Relaxed structures: In4P3As

A uniaxial stress strained In4P3As along [001]. Positive strain is tensile. The atoms and the rest of the lattice relaxed, so that the only stress is the imposed one.

In4P3As (Amm2), -2% uniaxial strain along [001], relaxed in PBEsol (VASP):
{"group": "Amm2", "cell": {"a": 4.226, "b": 8.451, "c": 11.615}, "sites": [["As", "2b", 0.5, 0, 0.6256], ["In", "2a", 0, 0, 0.0001], ["In", "2a", 0, 0, 0.4956], ["In", "4e", 0.5, 0.2451, 0.2521], ["P", "2b", 0.5, 0, 0.1245], ["P", "4d", 0, 0.2494, 0.875]]}

In4P3As (Amm2), -1% uniaxial strain along [001], relaxed in PBEsol (VASP):
{"group": "Amm2", "cell": {"a": 4.211, "b": 8.42, "c": 11.734}, "sites": [["As", "2b", 0.5, 0, 0.6255], ["In", "2a", 0, 0, 0.0002], ["In", "2a", 0, 0, 0.4955], ["In", "4e", 0.5, 0.2452, 0.2521], ["P", "2b", 0.5, 0, 0.1246], ["P", "4d", 0, 0.2494, 0.875]]}

In4P3As (Amm2), +1% uniaxial strain along [001], relaxed in PBEsol (VASP):
{"group": "Amm2", "cell": {"a": 4.181, "b": 8.36, "c": 11.971}, "sites": [["As", "2b", 0.5, 0, 0.6253], ["In", "2a", 0, 0, 0.0005], ["In", "2a", 0, 0, 0.4954], ["In", "4e", 0.5, 0.2454, 0.2521], ["P", "2b", 0.5, 0, 0.1248], ["P", "4d", 0, 0.2492, 0.875]]}

In4P3As (Amm2), +2% uniaxial strain along [001], relaxed in PBEsol (VASP):
{"group": "Amm2", "cell": {"a": 4.167, "b": 8.331, "c": 12.089}, "sites": [["As", "2b", 0.5, 0, 0.6251], ["In", "2a", 0, 0, 0.0006], ["In", "2a", 0, 0, 0.4953], ["In", "4e", 0.5, 0.2455, 0.252], ["P", "2b", 0.5, 0, 0.125], ["P", "4d", 0, 0.2491, 0.875]]}

In4P3As (Amm2), +2% uniaxial strain along [001], other dimensions held, relaxed in PBEsol (VASP):
{"group": "Amm2", "cell": {"a": 4.196, "b": 8.389, "c": 12.089}, "sites": [["As", "2b", 0.5, 0, 0.6252], ["In", "2a", 0, 0, 0.0005], ["In", "2a", 0, 0, 0.4954], ["In", "4e", 0.5, 0.2455, 0.252], ["P", "2b", 0.5, 0, 0.1249], ["P", "4d", 0, 0.2493, 0.875]]}
